Relaxed structures: Pb3CdSn2Te6

In Pb3CdSn2Te6, a fraction x of the Te atoms was replaced by Se. Every composition used one cell of 12 atoms with 6 of these sites, and the atoms and the lattice relaxed.

Pb3CdSn2Te6 (Cmmm), relaxed in PBEsol (VASP):
{"group": "Cmmm", "cell": {"a": 6.341, "b": 18.887, "c": 6.336}, "sites": [["Cd", "2b", 0, 0.5, 0], ["Pb", "2d", 0, 0, 0.5], ["Pb", "4i", 0, 0.1678, 0], ["Sn", "4j", 0, 0.3358, 0.5], ["Te", "2a", 0, 0, 0], ["Te", "2c", 0, 0.5, 0.5], ["Te", "4i", 0, 0.3418, 0], ["Te", "4j", 0, 0.171, 0.5]]}

Pb3CdSn2Se6 (Cmmm), relaxed in PBEsol (VASP):
{"group": "Cmmm", "cell": {"a": 6.006, "b": 17.838, "c": 6.002}, "sites": [["Cd", "2b", 0, 0.5, 0], ["Pb", "2d", 0, 0, 0.5], ["Pb", "4i", 0, 0.1663, 0], ["Se", "2a", 0, 0, 0], ["Se", "2c", 0, 0.5, 0.5], ["Se", "4i", 0, 0.3447, 0], ["Se", "4j", 0, 0.1709, 0.5], ["Sn", "4j", 0, 0.3368, 0.5]]}
